Relaxed structures: SrPd2Sb2

The outermost plane of Pd on both faces of a (100) film of SrPd2Sb2 was replaced by Ni, Cu or Pt. The film has 30 atoms in its cell. They relaxed, at the in-plane lattice that an earlier step gave it.

A (100) film of SrPd2Sb2, about 14 Å thick, relaxed in PBEsol:
30
Lattice="4.6286 0 0 0 10.655 0 0 0 24.5712" pbc="T T F"
Sb 0 1.3 6.347
Sb 2.314 5.307 6.272
Pd 0 3.956 6.573
Sr 0 8.119 6.688
Pd 2.314 0.148 6.908
Pd 2.314 6.675 8.629
Pd 0 10.637 8.679
Sr 2.314 2.636 8.75
Sb 0 5.35 8.751
Sb 2.314 9.309 9.025
Sb 0 1.366 11.02
Pd 0 4.005 11.103
Sb 2.314 5.402 11.093
Sr 0 8.049 11.202
Pd 2.314 0.036 11.307
Pd 0 10.619 13.264
Sr 2.314 2.606 13.37
Sb 0 5.253 13.478
Pd 2.314 6.65 13.468
Sb 2.314 9.289 13.551
Sb 0 1.346 15.546
Sb 2.314 5.305 15.82
Sr 0 8.019 15.821
Pd 2.314 0.018 15.893
Pd 0 3.98 15.943
Pd 0 10.507 17.664
Sr 2.314 2.536 17.884
Pd 2.314 6.699 17.999
Sb 2.314 9.355 18.224
Sb 0 5.348 18.299

A (100) film of SrPd2Sb2, about 14 Å thick, relaxed in r2SCAN:
30
Lattice="4.6286 0 0 0 10.655 0 0 0 24.5712" pbc="T T F"
Sb 0 1.279 6.241
Sb 2.314 5.348 6.155
Pd 0 3.969 6.464
Sr 0 8.124 6.558
Pd 2.314 0.123 6.822
Pd 2.314 6.656 8.568
Pd 0 10.646 8.614
Sr 2.314 2.639 8.677
Sb 0 5.337 8.669
Sb 2.314 9.309 8.968
Sb 0 1.364 10.996
Pd 0 4.022 11.068
Sb 2.314 5.416 11.084
Sr 0 8.047 11.185
Pd 2.314 0.015 11.294
Pd 0 10.641 13.277
Sr 2.314 2.608 13.386
Sb 0 5.239 13.487
Pd 2.314 6.633 13.503
Sb 2.314 9.291 13.576
Sb 0 1.346 15.603
Sb 2.314 5.318 15.903
Sr 0 8.016 15.894
Pd 2.314 0.009 15.957
Pd 0 3.999 16.004
Pd 0 10.532 17.749
Sr 2.314 2.531 18.013
Pd 2.314 6.686 18.107
Sb 2.314 9.376 18.33
Sb 0 5.307 18.416

A (100) film of SrPd2Sb2, about 14 Å thick, with Ni for the outermost Pd, relaxed in PBEsol:
30
Lattice="4.6286 0 0 0 10.655 0 0 0 25.0264" pbc="T T F"
Sb 2.314 5.136 6.54
Sb 0 1.534 6.68
Ni 0 4.049 6.914
Sr 0 8.069 6.964
Pd 2.314 0.285 7.154
Pd 2.314 6.667 8.843
Pd 0 0.013 8.89
Sb 0 5.327 8.996
Sr 2.314 2.666 9.06
Sb 2.314 9.318 9.199
Sb 0 1.361 11.264
Sb 2.314 5.402 11.314
Pd 0 3.997 11.354
Sr 0 8.065 11.403
Pd 2.314 0.025 11.51
Pd 0 10.63 13.516
Sr 2.314 2.59 13.624
Sb 0 5.253 13.712
Pd 2.314 6.658 13.672
Sb 2.314 9.294 13.762
Sb 0 1.337 15.827
Sb 2.314 5.328 16.031
Sr 0 7.989 15.967
Pd 2.314 10.642 16.136
Pd 0 3.988 16.183
Pd 0 10.37 17.872
Sr 2.314 2.586 18.062
Ni 2.314 6.606 18.113
Sb 2.314 9.121 18.347
Sb 0 5.519 18.486

A (100) film of SrPd2Sb2, about 14 Å thick, with Ni for the outermost Pd, relaxed in r2SCAN:
30
Lattice="4.6286 0 0 0 10.655 0 0 0 25.0264" pbc="T T F"
Sb 2.314 5.18 6.416
Sb 0 1.524 6.572
Ni 0 4.065 6.808
Sr 0 8.071 6.841
Pd 2.314 0.261 7.065
Pd 0 0.024 8.822
Pd 2.314 6.647 8.785
Sb 0 5.312 8.913
Sr 2.314 2.665 8.987
Sb 2.314 9.316 9.142
Sb 0 1.362 11.24
Pd 0 4.017 11.318
Sb 2.314 5.419 11.305
Sr 0 8.062 11.383
Pd 2.314 0.006 11.5
Pd 0 10.649 13.526
Sr 2.314 2.593 13.643
Sb 0 5.236 13.722
Pd 2.314 6.638 13.708
Sb 2.314 9.293 13.787
Sb 0 1.339 15.884
Sr 0 7.99 16.039
Sb 2.314 5.343 16.114
Pd 0 4.008 16.241
Pd 2.314 10.631 16.204
Pd 0 10.394 17.962
Sr 2.314 2.584 18.186
Ni 2.314 6.59 18.219
Sb 2.314 9.131 18.454
Sb 0 5.475 18.61

A (100) film of SrPd2Sb2, about 14 Å thick, with Cu for the outermost Pd, relaxed in PBEsol:
30
Lattice="4.6286 0 0 0 10.655 0 0 0 25.0264" pbc="T T F"
Sb 2.314 5.275 6.502
Sb 0 1.376 6.615
Cu 0 3.969 6.829
Sr 0 8.114 6.925
Pd 2.314 0.204 7.131
Pd 2.314 6.669 8.855
Pd 0 10.65 8.905
Sr 2.314 2.676 8.98
Sb 0 5.344 9.006
Sb 2.314 9.316 9.23
Sb 0 1.348 11.25
Sb 2.314 5.397 11.312
Pd 0 3.983 11.358
Sr 0 8.059 11.417
Pd 2.314 0.035 11.521
Pd 0 10.62 13.505
Sr 2.314 2.596 13.61
Sb 0 5.258 13.715
Pd 2.314 6.672 13.669
Sb 2.314 9.307 13.777
Sb 0 1.339 15.796
Sb 2.314 5.311 16.021
Sr 0 7.979 16.046
Pd 2.314 0.005 16.121
Pd 0 3.986 16.171
Pd 0 10.451 17.896
Sr 2.314 2.541 18.102
Cu 2.314 6.686 18.198
Sb 2.314 9.279 18.411
Sb 0 5.38 18.524

A (100) film of SrPd2Sb2, about 14 Å thick, with Cu for the outermost Pd, relaxed in r2SCAN:
30
Lattice="4.6286 0 0 0 10.655 0 0 0 25.0264" pbc="T T F"
Sb 2.314 5.326 6.372
Sb 0 1.368 6.504
Cu 0 3.99 6.715
Sr 0 8.12 6.787
Pd 2.314 0.192 7.04
Pd 0 0.014 8.838
Pd 2.314 6.662 8.784
Sr 2.314 2.689 8.901
Sb 0 5.335 8.933
Sb 2.314 9.326 9.171
Sb 0 1.348 11.226
Pd 0 4.001 11.339
Sb 2.314 5.415 11.283
Sr 0 8.052 11.395
Pd 2.314 0.018 11.512
Pd 0 10.637 13.514
Sr 2.314 2.603 13.631
Sb 0 5.24 13.743
Pd 2.314 6.654 13.688
Sb 2.314 9.307 13.8
Sb 0 1.329 15.855
Sb 2.314 5.32 16.094
Sr 0 7.966 16.126
Pd 0 3.993 16.243
Pd 2.314 10.641 16.189
Pd 0 10.463 17.986
Sr 2.314 2.535 18.239
Cu 2.314 6.665 18.311
Sb 2.314 9.287 18.522
Sb 0 5.329 18.654

A (100) film of SrPd2Sb2, about 14 Å thick, with Pt for the outermost Pd, relaxed in PBEsol:
30
Lattice="4.6286 0 0 0 10.655 0 0 0 25.0264" pbc="T T F"
Sb 2.314 5.224 6.473
Sb 0 1.309 6.55
Pt 0 3.921 6.877
Sr 0 8.099 6.922
Pd 2.314 0.154 7.122
Pd 2.314 6.662 8.812
Pd 0 10.627 8.888
Sr 2.314 2.625 8.979
Sb 0 5.373 9.018
Sb 2.314 9.299 9.237
Sb 0 1.356 11.237
Pd 0 3.994 11.344
Sb 2.314 5.397 11.318
Sr 0 8.064 11.434
Pd 2.314 0.025 11.532
Pd 0 10.63 13.494
Sr 2.314 2.591 13.592
Sb 0 5.258 13.708
Pd 2.314 6.661 13.683
Sb 2.314 9.299 13.789
Sb 0 1.356 15.79
Sb 2.314 5.282 16.008
Sr 0 8.03 16.047
Pd 2.314 0.028 16.138
Pd 0 3.993 16.215
Pd 0 10.501 17.905
Sr 2.314 2.556 18.104
Pt 2.314 6.734 18.15
Sb 2.314 9.346 18.476
Sb 0 5.431 18.553

A (100) film of SrPd2Sb2, about 14 Å thick, with Pt for the outermost Pd, relaxed in r2SCAN:
30
Lattice="4.6286 0 0 0 10.655 0 0 0 25.0264" pbc="T T F"
Sb 0 1.305 6.448
Sb 2.314 5.251 6.357
Pt 0 3.935 6.775
Sr 0 8.096 6.799
Pd 2.314 0.138 7.035
Pd 2.314 6.645 8.745
Pd 0 10.64 8.822
Sr 2.314 2.629 8.91
Sb 0 5.359 8.942
Sb 2.314 9.3 9.176
Sb 0 1.355 11.213
Pd 0 4.012 11.31
Sb 2.314 5.414 11.308
Sr 0 8.062 11.415
Pd 2.314 0.006 11.522
Pd 0 10.649 13.505
Sr 2.314 2.593 13.611
Sb 0 5.241 13.719
Pd 2.314 6.643 13.716
Sb 2.314 9.3 13.813
Sb 0 1.355 15.851
Sb 2.314 5.296 16.084
Sr 0 8.026 16.116
Pd 2.314 0.015 16.205
Pd 0 4.01 16.281
Pd 0 10.517 17.991
Sr 2.314 2.559 18.227
Pt 2.314 6.72 18.251
Sb 2.314 9.35 18.578
Sb 0 5.404 18.67
